Relaxed structures: ZrReS2Te2

In ZrReS2Te2 at 1 GPa, every Zr atom was replaced by Ti, V or W. Each began in the structure of ZrReS2Te2, and the atoms and the lattice relaxed at 1 GPa within its symmetry.

ZrReS2Te2 (P-6m2), at 1 GPa, relaxed in rev-vdW-DF2 (VASP):
{"group": "P-6m2", "cell": {"a": 3.374, "c": 13.45}, "sites": [["Re", "1d", "1/3", "2/3", 0.5], ["S", "2i", "2/3", "1/3", 0.3936], ["Te", "2h", "1/3", "2/3", 0.1636], ["Zr", "1e", "2/3", "1/3", 0]]}

TiReS2Te2 (P-6m2), at 1 GPa, relaxed in rev-vdW-DF2 (VASP):
{"group": "P-6m2", "cell": {"a": 3.406, "c": 12.829}, "sites": [["Re", "1d", "1/3", "2/3", 0.5], ["S", "2i", "2/3", "1/3", 0.3894], ["Te", "2h", "1/3", "2/3", 0.1491], ["Ti", "1e", "2/3", "1/3", 0]]}

VReS2Te2 (P-6m2), at 1 GPa, spin-polarized, relaxed in rev-vdW-DF2 (VASP):
{"group": "P-6m2", "cell": {"a": 3.376, "c": 12.647}, "sites": [["Re", "1d", "1/3", "2/3", 0.5], ["S", "2i", "2/3", "1/3", 0.3868], ["Te", "2h", "1/3", "2/3", 0.1434], ["V", "1e", "2/3", "1/3", 0]]}

WReS2Te2 (P-6m2), at 1 GPa, relaxed in rev-vdW-DF2 (VASP):
{"group": "P-6m2", "cell": {"a": 3.391, "c": 12.744}, "sites": [["Re", "1d", "1/3", "2/3", 0.5], ["S", "2i", "2/3", "1/3", 0.3886], ["Te", "2h", "1/3", "2/3", 0.1474], ["W", "1e", "2/3", "1/3", 0]]}
